Relaxed structures: Sr2CoPd3Ga4

In Sr2CoPd3Ga4, every Ga atom was replaced by Al, Zn or Ge. Each began in the structure of Sr2CoPd3Ga4, and the atoms and the lattice relaxed within its symmetry.

Sr2CoPd3Ga4 (P-4m2), spin-polarized, relaxed in PBEsol (VASP):
{"group": "P-4m2", "cell": {"a": 4.268, "c": 10.356}, "sites": [["Co", "1b", 0.5, 0.5, 0], ["Ga", "1c", 0.5, 0.5, 0.5], ["Ga", "1d", 0, 0, 0.5], ["Ga", "2g", 0, 0.5, 0.8831], ["Pd", "1a", 0, 0, 0], ["Pd", "2g", 0, 0.5, 0.6348], ["Sr", "2g", 0, 0.5, 0.243]]}

Sr2CoPd3Al4 (P-4m2), spin-polarized, relaxed in r2SCAN (GPAW) (doubtful):
{"group": "P-4m2", "cell": {"a": 4.466, "c": 9.936}, "sites": [["Al", "1c", 0.5, 0.5, 0.5], ["Al", "1d", 0, 0, 0.5], ["Al", "2g", 0, 0.5, 0.8895], ["Co", "1b", 0.5, 0.5, 0], ["Pd", "1a", 0, 0, 0], ["Pd", "2g", 0, 0.5, 0.6286], ["Sr", "2g", 0, 0.5, 0.2391]]}

Sr2CoPd3Ge4 (P-4m2), spin-polarized, relaxed in r2SCAN (GPAW):
{"group": "P-4m2", "cell": {"a": 4.358, "c": 10.214}, "sites": [["Co", "1b", 0.5, 0.5, 0], ["Ge", "1c", 0.5, 0.5, 0.5], ["Ge", "1d", 0, 0, 0.5], ["Ge", "2g", 0, 0.5, 0.8843], ["Pd", "1a", 0, 0, 0], ["Pd", "2g", 0, 0.5, 0.6294], ["Sr", "2g", 0, 0.5, 0.249]]}

Sr2CoPd3Al4 (P-4m2), held on the lattice of Sr2CoPd3Ga4, spin-polarized, relaxed in PBEsol (VASP):
{"group": "P-4m2", "cell": {"a": 4.268, "c": 10.357}, "sites": [["Al", "1c", 0.5, 0.5, 0.5], ["Al", "1d", 0, 0, 0.5], ["Al", "2g", 0, 0.5, 0.886], ["Co", "1b", 0.5, 0.5, 0], ["Pd", "1a", 0, 0, 0], ["Pd", "2g", 0, 0.5, 0.6341], ["Sr", "2g", 0, 0.5, 0.2405]]}

Sr2CoPd3Al4 (P-4m2), held on the lattice of Sr2CoPd3Ga4, spin-polarized, relaxed in r2SCAN (GPAW) (doubtful):
{"group": "P-4m2", "cell": {"a": 4.466, "c": 9.854}, "sites": [["Al", "1c", 0.5, 0.5, 0.5], ["Al", "1d", 0, 0, 0.5], ["Al", "2g", 0, 0.5, 0.8892], ["Co", "1b", 0.5, 0.5, 0], ["Pd", "1a", 0, 0, 0], ["Pd", "2g", 0, 0.5, 0.628], ["Sr", "2g", 0, 0.5, 0.2391]]}
